Relaxed structures: La2Pd3TiGe4

One point defect at a time was put into La2Pd3TiGe4: Pd-on-Ge antisite (site 1 of 3); Pd vacancy (4-fold site). The perfect cell has 30 atoms. Its lattice was held, and the atoms relaxed.

La2Pd3TiGe4 (P-4m2), relaxed in r2SCAN:
{"group": "P-4m2", "cell": {"a": 4.296, "c": 10.73}, "sites": [["Ge", "1c", 0.5, 0.5, 0.5], ["Ge", "1d", 0, 0, 0.5], ["Ge", "2g", 0, 0.5, 0.1378], ["La", "2g", 0, 0.5, 0.7398], ["Pd", "1b", 0.5, 0.5, 0], ["Pd", "2g", 0, 0.5, 0.3759], ["Ti", "1a", 0, 0, 0]]}

La2Pd3TiGe4 (P-4m2), relaxed in PBEsol:
{"group": "P-4m2", "cell": {"a": 4.257, "c": 10.633}, "sites": [["Ge", "1c", 0.5, 0.5, 0.5], ["Ge", "1d", 0, 0, 0.5], ["Ge", "2g", 0, 0.5, 0.1384], ["La", "2g", 0, 0.5, 0.7406], ["Pd", "1b", 0.5, 0.5, 0], ["Pd", "2g", 0, 0.5, 0.3748], ["Ti", "1a", 0, 0, 0]]}

La2Pd3TiGe4 (P-4m2), relaxed in r2SCAN+rVV10:
{"group": "P-4m2", "cell": {"a": 4.278, "c": 10.693}, "sites": [["Ge", "1c", 0.5, 0.5, 0.5], ["Ge", "1d", 0, 0, 0.5], ["Ge", "2g", 0, 0.5, 0.1381], ["La", "2g", 0, 0.5, 0.74], ["Pd", "1b", 0.5, 0.5, 0], ["Pd", "2g", 0, 0.5, 0.3759], ["Ti", "1a", 0, 0, 0]]}

A neutral Pd-on-Ge antisite (site 1 of 3) in La2Pd3TiGe4 (P-4m2), 30-atom cell, relaxed in r2SCAN:
{"group": "C222", "cell": {"a": 6.075, "b": 18.226, "c": 10.73}, "sites": [["Ge", "2c", 0, 0.5, 0.5], ["Ge", "4h", 0, 0.158, 0.5], ["Ge", "4h", 0, 0.3298, 0.5], ["Ge", "4k", 0.25, 0.25, 0.8587], ["Ge", "8l", 0.2492, 0.4158, 0.1343], ["La", "4k", 0.25, 0.25, 0.2591], ["La", "8l", 0.2456, 0.0828, 0.7405], ["Pd", "2a", 0, 0, 0], ["Pd", "2d", 0, 0, 0.5], ["Pd", "4g", 0, 0.3317, 0], ["Pd", "4k", 0.25, 0.25, 0.6198], ["Pd", "8l", 0.2287, 0.4139, 0.3687], ["Ti", "2b", 0, 0.5, 0], ["Ti", "4g", 0, 0.1685, 0]]}

A neutral Pd-on-Ge antisite (site 1 of 3) in La2Pd3TiGe4 (P-4m2), 30-atom cell, relaxed in PBEsol:
{"group": "C222", "cell": {"a": 6.02, "b": 18.061, "c": 10.633}, "sites": [["Ge", "2c", 0, 0.5, 0.5], ["Ge", "4h", 0, 0.1578, 0.5], ["Ge", "4h", 0, 0.3305, 0.5], ["Ge", "4k", 0.25, 0.25, 0.8574], ["Ge", "8l", 0.2492, 0.4155, 0.1345], ["La", "4k", 0.25, 0.25, 0.2587], ["La", "8l", 0.2449, 0.0826, 0.7417], ["Pd", "2a", 0, 0, 0], ["Pd", "2d", 0, 0, 0.5], ["Pd", "4g", 0, 0.3315, 0], ["Pd", "4k", 0.25, 0.25, 0.6201], ["Pd", "8l", 0.2292, 0.4142, 0.3675], ["Ti", "2b", 0, 0.5, 0], ["Ti", "4g", 0, 0.1689, 0]]}

A neutral Pd-on-Ge antisite (site 1 of 3) in La2Pd3TiGe4 (P-4m2), 30-atom cell, relaxed in r2SCAN+rVV10:
{"group": "C222", "cell": {"a": 6.051, "b": 18.152, "c": 10.693}, "sites": [["Ge", "2c", 0, 0.5, 0.5], ["Ge", "4h", 0, 0.1581, 0.5], ["Ge", "4h", 0, 0.3299, 0.5], ["Ge", "4k", 0.25, 0.25, 0.8582], ["Ge", "8l", 0.2492, 0.4157, 0.1346], ["La", "4k", 0.25, 0.25, 0.2589], ["La", "8l", 0.2455, 0.0828, 0.7409], ["Pd", "2a", 0, 0, 0], ["Pd", "2d", 0, 0, 0.5], ["Pd", "4g", 0, 0.3317, 0], ["Pd", "4k", 0.25, 0.25, 0.6198], ["Pd", "8l", 0.2292, 0.414, 0.3687], ["Ti", "2b", 0, 0.5, 0], ["Ti", "4g", 0, 0.1686, 0]]}

A neutral Pd vacancy (4-fold site) in La2Pd3TiGe4 (P-4m2), 30-atom cell, relaxed in r2SCAN:
{"group": "C222", "cell": {"a": 6.075, "b": 18.226, "c": 10.73}, "sites": [["Ge", "2c", 0, 0.5, 0.5], ["Ge", "2d", 0, 0, 0.5], ["Ge", "4h", 0, 0.1666, 0.5], ["Ge", "4h", 0, 0.333, 0.5], ["Ge", "4k", 0.25, 0.25, 0.8633], ["Ge", "8l", 0.2486, 0.4162, 0.1382], ["La", "4k", 0.25, 0.25, 0.2603], ["La", "8l", 0.2498, 0.0835, 0.7394], ["Pd", "4g", 0, 0.3348, 0], ["Pd", "4k", 0.25, 0.25, 0.6244], ["Pd", "8l", 0.2496, 0.4166, 0.3762], ["Ti", "2b", 0, 0.5, 0], ["Ti", "4g", 0, 0.1659, 0]]}

A neutral Pd vacancy (4-fold site) in La2Pd3TiGe4 (P-4m2), 30-atom cell, relaxed in PBEsol:
{"group": "C222", "cell": {"a": 6.02, "b": 18.061, "c": 10.633}, "sites": [["Ge", "2c", 0, 0.5, 0.5], ["Ge", "2d", 0, 0, 0.5], ["Ge", "4h", 0, 0.1664, 0.5], ["Ge", "4h", 0, 0.3333, 0.5], ["Ge", "4k", 0.25, 0.25, 0.8622], ["Ge", "8l", 0.2495, 0.0832, 0.1379], ["La", "4k", 0.25, 0.25, 0.2598], ["La", "8l", 0.2497, 0.4164, 0.7403], ["Pd", "4g", 0, 0.3345, 0], ["Pd", "4k", 0.25, 0.25, 0.6252], ["Pd", "8l", 0.2498, 0.4167, 0.3746], ["Ti", "2b", 0, 0.5, 0], ["Ti", "4g", 0, 0.1664, 0]]}

A neutral Pd vacancy (4-fold site) in La2Pd3TiGe4 (P-4m2), 30-atom cell, relaxed in r2SCAN+rVV10:
{"group": "C222", "cell": {"a": 6.051, "b": 18.152, "c": 10.693}, "sites": [["Ge", "2c", 0, 0.5, 0.5], ["Ge", "2d", 0, 0, 0.5], ["Ge", "4h", 0, 0.1666, 0.5], ["Ge", "4h", 0, 0.333, 0.5], ["Ge", "4k", 0.25, 0.25, 0.8629], ["Ge", "8l", 0.2495, 0.4165, 0.1382], ["La", "4k", 0.25, 0.25, 0.2602], ["La", "8l", 0.2499, 0.0835, 0.7396], ["Pd", "4g", 0, 0.3349, 0], ["Pd", "4k", 0.25, 0.25, 0.6245], ["Pd", "8l", 0.2496, 0.4166, 0.376], ["Ti", "2b", 0, 0.5, 0], ["Ti", "4g", 0, 0.166, 0]]}
